Relaxed structures: BiI

One point defect at a time was put into BiI: I vacancy (site 1 of 2); I vacancy (site 2 of 2). The perfect cell has 24 atoms. Its lattice was held, and the atoms relaxed.

BiI (C2/m), relaxed in LDA (SIESTA):
{"group": "C2/m", "cell": {"a": 14.232, "b": 4.351, "c": 10.284, "beta": 109.17}, "sites": [["Bi", "4i", 0.1734, 0, 0.983], ["Bi", "4i", 0.201, 0, 0.2902], ["I", "4i", 0.0375, 0.5, 0.2244], ["I", "4i", 0.1349, 0, 0.6091]]}

A neutral I vacancy (site 1 of 2) in BiI (C2/m), 24-atom cell, spin-polarized, relaxed in r2SCAN+D3(BJ) (VASP):
23
Lattice="-7.4091 -6.5673 0.153 -7.4091 6.5673 0.153 3.115 0 -10.1362" pbc="T T T"
Bi 0.521 0 -9.985
Bi -7.009 -2.101 -9.815
Bi -7.009 2.101 -9.815
I -4.246 0 -7.881
I -4.299 -4.36 -7.701
I -4.299 4.36 -7.701
Bi -2.142 -2.19 -7.194
Bi -2.142 2.19 -7.194
Bi -9.61 0 -6.905
I -0.137 0 -6.24
I -7.558 -2.189 -6.034
I -7.558 2.189 -6.034
I -3.987 -2.219 -3.83
I -3.987 2.219 -3.83
I -11.84 0 -3.557
Bi -2.01 0 -2.845
Bi -9.573 -1.874 -2.642
Bi -9.573 1.874 -2.642
I -7.479 -4.177 -2.058
I -7.479 4.177 -2.058
Bi -4.682 -2.177 -0.07
Bi -4.682 2.177 -0.07
Bi -12.286 0 0.219

A neutral I vacancy (site 1 of 2) in BiI (C2/m), 24-atom cell, spin-polarized, relaxed in rev-vdW-DF2 (VASP):
23
Lattice="-7.3534 -6.5931 0.1931 -7.3534 6.5931 0.1931 3.1472 0 -10.105" pbc="T T T"
Bi 0.594 0 -9.898
Bi -6.907 -2.076 -9.704
Bi -6.907 2.076 -9.704
I -4.277 0 -7.925
I -4.364 -4.376 -7.648
I -4.364 4.376 -7.648
Bi -2.179 -2.206 -7.177
Bi -2.179 2.206 -7.177
Bi -9.592 0 -6.834
I -0.191 0 -6.156
I -7.545 -2.196 -5.913
I -7.545 2.196 -5.913
I -3.82 -2.092 -3.825
I -3.82 2.092 -3.825
I -11.719 0 -3.543
Bi -1.828 0 -2.786
Bi -9.366 -1.726 -2.539
Bi -9.366 1.726 -2.539
I -7.267 -4.065 -1.948
I -7.267 4.065 -1.948
Bi -4.626 -2.194 -0.093
Bi -4.626 2.194 -0.093
Bi -12.249 0 0.242

A neutral I vacancy (site 1 of 2) in BiI (C2/m), 24-atom cell, spin-polarized, relaxed in LDA (SIESTA) (doubtful):
23
Lattice="-7.1125 -6.5263 0.2153 -7.1125 6.5263 0.2153 3.0823 0 -9.8114" pbc="T T T"
Bi 0.622 0 -9.587
Bi -6.607 -2.064 -9.368
Bi -6.607 2.064 -9.368
I -4.207 0 -7.579
I -4.261 -4.361 -7.379
I -4.261 4.361 -7.379
Bi -2.113 -2.196 -6.924
Bi -2.113 2.196 -6.924
Bi -9.234 0 -6.532
I -0.139 0 -5.951
I -7.2 -2.195 -5.666
I -7.2 2.195 -5.666
I -3.722 -2.101 -3.737
I -3.722 2.101 -3.737
I -11.367 0 -3.413
Bi -1.738 0 -2.734
Bi -9.009 -1.701 -2.475
Bi -9.009 1.701 -2.475
I -6.948 -4.06 -1.899
I -6.948 4.06 -1.899
Bi -4.501 -2.181 -0.106
Bi -4.501 2.181 -0.106
Bi -11.869 0 0.273

A neutral I vacancy (site 2 of 2) in BiI (C2/m), 24-atom cell, relaxed in r2SCAN+D3(BJ) (VASP):
23
Lattice="-7.4091 -6.5673 0.153 -7.4091 6.5673 0.153 3.115 0 -10.1362" pbc="T T T"
Bi 0.428 0 -9.899
Bi -6.995 -2.206 -9.816
Bi -6.995 2.206 -9.816
I -4.391 0 -7.841
I -4.183 -4.367 -7.6
I -4.183 4.367 -7.6
Bi -2.032 -1.863 -7.209
Bi -2.032 1.863 -7.209
Bi -9.524 0 -6.929
I -7.561 -2.394 -6.07
I -7.561 2.394 -6.07
I -4.136 -2.119 -3.81
I -4.136 2.119 -3.81
I -11.65 0 -3.607
Bi -2.085 0 -2.844
Bi -9.603 -2.188 -2.714
Bi -9.603 2.188 -2.714
I -7.472 0 -2.171
I -7.425 -4.325 -2.076
I -7.425 4.325 -2.076
Bi -4.774 -2.175 -0.051
Bi -4.774 2.175 -0.051
Bi -12.184 0 0.19

A neutral I vacancy (site 2 of 2) in BiI (C2/m), 24-atom cell, relaxed in rev-vdW-DF2 (VASP):
23
Lattice="-7.3534 -6.5931 0.1931 -7.3534 6.5931 0.1931 3.1472 0 -10.105" pbc="T T T"
Bi 0.477 0 -9.756
Bi -6.872 -2.216 -9.699
Bi -6.872 2.216 -9.699
I -4.372 0 -7.797
I -4.173 -4.388 -7.575
I -4.173 4.388 -7.575
Bi -1.989 -1.858 -7.163
Bi -1.989 1.858 -7.163
Bi -9.449 0 -6.858
I -7.481 -2.401 -5.963
I -7.481 2.401 -5.963
I -4.074 -2.117 -3.8
I -4.074 2.117 -3.8
I -11.539 0 -3.572
Bi -2.021 0 -2.776
Bi -9.492 -2.198 -2.647
Bi -9.492 2.198 -2.647
I -7.346 0 -2.105
I -7.29 -4.337 -2.015
I -7.29 4.337 -2.015
Bi -4.757 -2.188 -0.054
Bi -4.757 2.188 -0.054
Bi -12.104 0 0.216

A neutral I vacancy (site 2 of 2) in BiI (C2/m), 24-atom cell, relaxed in LDA (SIESTA):
23
Lattice="-7.1125 -6.5263 0.2153 -7.1125 6.5263 0.2153 3.0823 0 -9.8114" pbc="T T T"
Bi -6.583 -2.2 -9.357
Bi 0.555 0 -9.432
Bi -6.583 2.2 -9.357
I -4.3 0 -7.498
I -4.082 -4.326 -7.348
I -4.082 4.326 -7.348
Bi -1.931 -1.834 -6.869
Bi -1.931 1.834 -6.869
Bi -9.142 0 -6.586
I -7.187 -2.363 -5.715
I -7.187 2.363 -5.715
I -3.959 -2.086 -3.704
I -3.959 2.086 -3.704
I -11.187 0 -3.469
Bi -1.896 0 -2.715
Bi -9.148 -2.177 -2.573
Bi -9.148 2.177 -2.573
I -6.949 -4.282 -1.958
I -7.021 0 -2.021
I -6.949 4.282 -1.958
Bi -4.621 -2.155 -0.034
Bi -4.621 2.155 -0.034
Bi -11.725 0 0.224
